Relaxed structures: AlB3N4

Hydrostatic pressure was applied to AlB3N4. The atoms and the lattice relaxed at each pressure.

AlB3N4 (R3m), unstable to distortion according to a learned potential, relaxed in rVV10:
{"group": "R3m", "cell": {"a": 2.653, "c": 39.02}, "sites": [["Al", "3a", 0, 0, 0.0047], ["B", "3a", 0, 0, 0.2489], ["B", "3a", 0, 0, 0.5015], ["B", "3a", 0, 0, 0.754], ["N", "3a", 0, 0, 0.0865], ["N", "3a", 0, 0, 0.3217], ["N", "3a", 0, 0, 0.5812], ["N", "3a", 0, 0, 0.8339]]}

AlB3N4 (R3m), at 0.5 GPa, relaxed in rVV10:
{"group": "R3m", "cell": {"a": 2.652, "c": 38.43}, "sites": [["Al", "3a", 0, 0, 0.005], ["B", "3a", 0, 0, 0.2489], ["B", "3a", 0, 0, 0.5015], ["B", "3a", 0, 0, 0.754], ["N", "3a", 0, 0, 0.0864], ["N", "3a", 0, 0, 0.3217], ["N", "3a", 0, 0, 0.5811], ["N", "3a", 0, 0, 0.8338]]}

AlB3N4 (R3m), at 1 GPa, relaxed in rVV10:
{"group": "R3m", "cell": {"a": 2.651, "c": 37.905}, "sites": [["Al", "3a", 0, 0, 0.9947], ["B", "3a", 0, 0, 0.246], ["B", "3a", 0, 0, 0.4985], ["B", "3a", 0, 0, 0.7511], ["N", "3a", 0, 0, 0.1663], ["N", "3a", 0, 0, 0.419], ["N", "3a", 0, 0, 0.6783], ["N", "3a", 0, 0, 0.9137]]}

AlB3N4 (R3m), at 1.5 GPa, relaxed in rVV10:
{"group": "R3m", "cell": {"a": 2.65, "c": 37.418}, "sites": [["Al", "3a", 0, 0, 0.0056], ["B", "3a", 0, 0, 0.249], ["B", "3a", 0, 0, 0.5015], ["B", "3a", 0, 0, 0.754], ["N", "3a", 0, 0, 0.0862], ["N", "3a", 0, 0, 0.3217], ["N", "3a", 0, 0, 0.5809], ["N", "3a", 0, 0, 0.8336]]}
